Relaxed structures: Ca2CuO3

In Ca2CuO3, one Ca atom in 10 was replaced by Cd, Sn or Te. All runs used one cell of 30 atoms, in which the atoms and the lattice relaxed.

Cd substituting for Ca in Ca2CuO3 (Immm), 1 in 10, relaxed in r2SCAN:
30
Lattice="6.4794 -3.784 0 4.8595 1.8919 -6.0479 4.8595 1.8919 6.0479" pbc="T T T"
Cu 4.861 1.89 -6.046
Ca 9.719 0 -4.251
Ca 6.472 -0.007 -4.236
O 4.86 1.889 -4.112
O 3.231 0.007 -1.932
O 6.484 0.009 -1.932
O 9.719 0 -1.947
O 12.954 -0.01 -1.932
Ca 8.071 -1.886 -1.808
Ca 4.85 1.887 -1.802
Ca 8.109 1.896 -1.802
O 3.243 -1.891 0
O 6.476 -1.893 0
O 9.713 -1.889 -0.002
Cu 3.238 0.002 0.002
Cu 6.476 0 0.001
Cu 9.719 0 -0.013
Cu 12.962 -0.001 0.001
O 6.479 1.892 0.004
O 9.726 1.888 -0.002
Ca 8.107 -1.885 1.812
Ca 11.334 -1.88 1.811
Ca 8.104 1.88 1.811
O 3.24 0.003 1.936
O 6.482 -0.002 1.934
O 9.719 0 1.937
O 12.956 0.002 1.934
O 4.868 1.885 4.116
Ca 6.508 -0.006 4.24
Cd 9.719 0 4.232

Cd substituting for Ca in Ca2CuO3 (Immm), 1 in 10, relaxed in PBEsol:
30
Lattice="6.4497 -3.776 0 4.8372 1.888 -6.0029 4.8372 1.888 6.0029" pbc="T T T"
Cu 4.841 1.885 -6.001
Ca 6.44 -0.008 -4.205
Ca 9.674 0 -4.222
O 4.837 1.884 -4.078
O 3.213 0.01 -1.921
O 6.459 0.013 -1.92
O 9.674 0 -1.939
O 12.89 -0.013 -1.92
Ca 8.031 -1.881 -1.794
Ca 4.827 1.883 -1.788
Ca 8.072 1.893 -1.788
O 3.225 -1.886 0.002
O 6.449 -1.89 0.002
O 9.667 -1.884 -0.003
Cu 3.221 0.003 0.002
Cu 6.448 0.001 0.002
Cu 9.674 0 -0.016
Cu 12.901 -0.001 0.002
O 6.45 1.888 0.006
O 9.681 1.884 -0.003
Ca 8.071 -1.88 1.798
Ca 11.282 -1.874 1.796
Ca 8.067 1.874 1.796
O 3.225 0.004 1.925
O 6.453 -0.002 1.923
O 9.674 0 1.921
O 12.896 0.002 1.923
O 4.849 1.878 4.082
Ca 6.481 -0.007 4.209
Cd 9.674 0 4.203

Cd substituting for Ca in Ca2CuO3 (Immm), 1 in 10, relaxed in HSE06:
30
Lattice="6.4962 -3.7969 0 4.872 1.8982 -6.048 4.872 1.8982 6.048" pbc="T T T"
Cu 4.872 1.896 -6.047
Ca 9.744 0 -4.25
Ca 6.488 -0.007 -4.233
O 4.872 1.896 -4.116
O 3.24 0.007 -1.93
O 6.501 0.009 -1.929
O 9.744 0 -1.946
O 12.987 -0.01 -1.929
Ca 8.091 -1.891 -1.81
Ca 4.862 1.894 -1.805
Ca 8.13 1.902 -1.805
O 3.253 -1.896 -0.004
O 6.491 -1.901 -0.004
O 9.738 -1.897 0
Cu 3.248 0.002 0.001
Cu 6.492 0 0.001
Cu 9.744 0 -0.011
Cu 12.997 -0.001 0.001
O 6.496 1.898 0.005
O 9.751 1.896 0
Ca 8.128 -1.891 1.815
Ca 11.364 -1.886 1.814
Ca 8.124 1.885 1.814
O 3.248 0.002 1.932
O 6.501 -0.003 1.931
O 9.744 0 1.942
O 12.988 0.003 1.931
O 4.88 1.891 4.118
Ca 6.525 -0.007 4.238
Cd 9.744 0 4.228

Cd substituting for Ca in Ca2CuO3 (Immm), 1 in 10, relaxed in HSE12s:
30
Lattice="6.4589 -3.7819 0 4.844 1.8907 -6.0329 4.844 1.8907 6.0329" pbc="T T T"
Cu 4.844 1.89 -6.032
Ca 6.451 -0.007 -4.22
Ca 9.688 0 -4.238
O 4.844 1.89 -4.109
O 3.222 0.005 -1.922
O 6.462 0.008 -1.922
O 9.688 0 -1.94
O 12.914 -0.008 -1.922
Ca 8.047 -1.883 -1.807
Ca 11.293 -1.894 -1.803
Ca 8.083 1.894 -1.803
O 3.235 -1.888 -0.004
O 6.453 -1.894 -0.004
O 9.682 -1.892 0.001
Cu 3.23 0.001 0.001
Cu 6.454 0 0
Cu 9.688 0 -0.009
Cu 12.922 0 0
O 6.459 1.891 0.004
O 9.694 1.891 0.001
Ca 8.081 -1.884 1.813
Ca 11.299 -1.879 1.812
Ca 8.077 1.878 1.812
O 3.229 0.001 1.924
O 6.463 -0.003 1.923
O 9.688 0 1.941
O 12.913 0.002 1.923
O 4.851 1.885 4.111
Ca 6.485 -0.008 4.226
Cd 9.688 0 4.213

Sn substituting for Ca in Ca2CuO3 (Immm), 1 in 10, relaxed in r2SCAN:
30
Lattice="6.5522 -3.794 0 4.9149 1.8984 -6.0689 4.9149 1.8984 6.0689" pbc="T T T"
Ca 6.544 0.021 -4.253
Ca 9.829 0.002 -4.28
O 4.909 1.888 -4.12
O 9.829 0.002 -1.973
O 3.237 0.041 -1.946
O 6.602 0.039 -1.936
O 13.057 -0.036 -1.936
Ca 8.201 -1.882 -1.813
Ca 11.461 -1.894 -1.805
Ca 8.198 1.897 -1.805
O 6.662 -1.9 0.035
O 9.86 -1.88 0.01
Cu 0.024 -0.008 0.004
Cu 3.253 0.009 0.004
Cu 6.591 0 0.008
Cu 9.829 0.002 -0.017
Cu 13.068 0.003 0.008
O 6.553 1.899 0.012
O 9.798 1.883 0.01
O 12.996 1.904 0.035
Ca 8.199 -1.916 1.815
Ca 4.933 1.871 1.801
Ca 8.173 1.926 1.801
O 3.282 0.011 1.949
O 6.561 0 1.942
O 9.829 0.002 1.947
O 13.098 0.003 1.942
O 4.954 1.858 4.123
Sn 9.829 0.002 4.181
Ca 6.542 -0.013 4.256

Sn substituting for Ca in Ca2CuO3 (Immm), 1 in 10, relaxed in PBEsol:
30
Lattice="6.5072 -3.7884 0 4.8814 1.8959 -6.0243 4.8814 1.8959 6.0243" pbc="T T T"
Cu 4.903 1.884 -6.02
Ca 6.502 0.017 -4.224
Ca 9.762 0.002 -4.243
O 4.878 1.887 -4.087
O 9.762 0.002 -1.965
O 3.215 0.045 -1.933
O 6.554 0.045 -1.923
O 12.97 -0.04 -1.923
Ca 8.14 -1.879 -1.8
Ca 11.382 -1.891 -1.791
Ca 8.142 1.895 -1.791
O 6.58 -1.896 0.023
O 9.778 -1.875 0.01
Cu 3.232 0.012 0.004
Cu 6.539 0.004 0.01
Cu 9.762 0.002 -0.023
Cu 12.985 0 0.01
O 6.508 1.896 0.018
O 9.746 1.879 0.01
O 12.944 1.9 0.023
Ca 8.141 -1.909 1.8
Ca 4.894 1.876 1.789
Ca 8.123 1.917 1.789
O 3.258 0.009 1.937
O 6.517 -0.003 1.933
O 9.762 0.002 1.916
O 13.007 0.007 1.933
O 4.92 1.851 4.092
Ca 6.502 -0.013 4.224
Sn 9.762 0.002 4.176

Sn substituting for Ca in Ca2CuO3 (Immm), 1 in 10, relaxed in HSE06:
30
Lattice="6.5814 -3.8052 0 4.9367 1.9038 -6.0695 4.9367 1.9038 6.0695" pbc="T T T"
Ca 9.873 0.001 -4.278
Ca 6.568 0.023 -4.249
O 4.93 1.89 -4.124
O 9.873 0.001 -1.972
O 3.254 0.037 -1.946
O 6.634 0.033 -1.934
O 13.112 -0.03 -1.934
Ca 8.241 -1.89 -1.815
Ca 11.513 -1.9 -1.808
Ca 8.233 1.903 -1.808
O 6.72 -1.905 0.043
O 9.92 -1.885 0.009
Cu 0.024 -0.007 0.004
Cu 3.267 0.007 0.004
Cu 6.624 -0.002 0.007
Cu 9.873 0.001 -0.016
Cu 13.122 0.005 0.007
O 6.582 1.904 0.006
O 9.826 1.888 0.009
O 13.026 1.908 0.043
Ca 8.241 -1.924 1.82
Ca 4.959 1.871 1.803
Ca 8.205 1.937 1.803
O 3.298 0.014 1.945
O 6.586 0.005 1.936
O 13.16 -0.002 1.936
O 9.873 0.001 1.955
O 4.974 1.867 4.124
Sn 9.873 0.001 4.173
Ca 6.568 -0.011 4.255

Sn substituting for Ca in Ca2CuO3 (Immm), 1 in 10, relaxed in HSE12s:
30
Lattice="6.5508 -3.787 0 4.9133 1.8938 -6.0555 4.9133 1.8938 6.0555" pbc="T T T"
Ca 9.826 0 -4.271
Ca 6.535 0.027 -4.236
O 4.906 1.882 -4.116
O 9.826 0 -1.968
O 3.24 0.033 -1.943
O 6.602 0.027 -1.928
O 13.051 -0.027 -1.928
Ca 8.207 -1.882 -1.812
Ca 11.458 -1.891 -1.805
Ca 8.195 1.891 -1.805
O 6.712 -1.896 0.047
O 9.884 -1.876 0.011
Cu 0.026 -0.005 0.004
Cu 3.249 0.005 0.004
Cu 6.598 -0.004 0.006
Cu 9.826 0 -0.011
Cu 13.055 0.005 0.006
O 6.551 1.894 0.002
O 9.769 1.876 0.011
O 12.941 1.896 0.047
Ca 8.204 -1.92 1.82
Ca 4.939 1.856 1.799
Ca 8.163 1.931 1.799
O 3.283 0.012 1.94
O 6.555 0.006 1.926
O 13.098 -0.005 1.926
O 9.826 0 1.97
Sn 9.826 0 4.148
O 4.949 1.861 4.113
Ca 6.533 -0.012 4.243

Te substituting for Ca in Ca2CuO3 (Immm), 1 in 10, relaxed in r2SCAN:
30
Lattice="6.5339 -3.7279 -0.0005 4.8955 1.8542 -6.3335 4.8802 1.8292 6.3142" pbc="T T T"
Ca 6.502 0.018 -4.485
Ca 9.767 -0.029 -4.485
O 4.895 1.835 -4.284
O 3.487 -0.221 -2.244
O 9.739 -0.04 -2.246
O 6.302 -0.224 -2.089
O 12.997 0.031 -2.052
Ca 8.163 -1.88 -1.901
Ca 11.405 -1.793 -1.923
Ca 8.207 1.942 -1.877
Cu 9.746 -0.051 -0.153
O 6.519 1.829 -0.129
O 9.861 -1.88 -0.049
Cu 0.094 -0.005 0.018
Cu 12.97 -0.012 -0.041
O 9.717 1.775 0.013
O 6.725 -1.879 0.085
Cu 6.561 -0.033 0.054
O 12.847 1.862 0.065
Cu 3.193 0.015 0.169
Ca 8.106 1.888 1.73
Ca 8.16 -1.891 1.92
Ca 4.907 1.812 1.883
O 13.024 -0.087 2.015
O 6.527 0.029 2.035
O 3.207 0.028 2.208
O 9.815 -0.063 2.424
Te 9.725 0.216 4.319
O 5.022 1.812 4.299
Ca 6.465 -0.08 4.407

Te substituting for Ca in Ca2CuO3 (Immm), 1 in 10, relaxed in PBEsol:
30
Lattice="6.4921 -3.7343 0.002 4.8534 1.8427 -6.2489 4.8482 1.8269 6.2402" pbc="T T T"
O 7.938 0.016 -6.159
Ca 6.452 0.001 -4.405
Ca 9.703 -0.043 -4.43
O 4.865 1.821 -4.209
O 3.438 -0.246 -2.174
O 9.687 -0.044 -2.213
O 6.283 -0.22 -2.027
O 12.958 0.077 -2.024
Ca 8.088 -1.874 -1.872
Ca 11.323 -1.83 -1.889
Ca 8.144 1.913 -1.847
O 9.769 -1.887 -0.053
Cu 9.693 -0.061 -0.146
O 6.463 1.831 -0.138
Cu 0.09 -0.012 0.029
Cu 6.492 -0.037 0.029
Cu 12.884 -0.028 -0.014
O 9.661 1.759 0.024
O 6.643 -1.889 0.092
Cu 3.168 0.012 0.143
Ca 8.053 1.862 1.73
Ca 8.112 -1.891 1.876
Ca 4.865 1.813 1.852
O 12.941 -0.11 2.012
O 6.477 0.031 1.997
O 3.186 0.031 2.166
O 9.742 -0.075 2.38
O 4.95 1.825 4.244
Te 9.643 0.126 4.309
Ca 6.418 -0.068 4.354

Te substituting for Ca in Ca2CuO3 (Immm), 1 in 10, relaxed in HSE06:
30
Lattice="6.5934 -3.7573 -0.0108 4.9174 1.8115 -6.4039 4.8877 1.7962 6.376" pbc="T T T"
Ca 9.807 -0.068 -4.536
Ca 6.548 -0.012 -4.518
O 4.923 1.806 -4.373
O 3.542 -0.304 -2.378
O 9.821 -0.11 -2.322
O 6.33 -0.276 -2.079
O 13.076 -0.015 -2.087
Ca 11.468 -1.845 -1.968
Ca 8.225 -1.904 -1.923
Ca 8.252 1.878 -1.888
O 6.535 1.804 -0.157
O 9.96 -1.94 -0.095
Cu 9.818 -0.11 -0.132
Cu 13.026 -0.084 -0.059
Cu 6.571 -0.076 0.026
Cu 0.109 -0.005 0.027
O 9.717 1.712 0.037
O 6.793 -1.923 0.085
O 12.841 1.776 0.052
Cu 3.203 -0.002 0.154
Ca 8.11 1.847 1.718
Ca 8.229 -1.952 1.935
Ca 4.902 1.76 1.905
O 13.095 -0.177 2.007
O 6.545 -0.006 1.991
O 3.203 0.023 2.307
O 9.926 -0.194 2.497
Te 9.749 0.143 4.348
Ca 6.494 -0.122 4.437
O 5.076 1.77 4.406
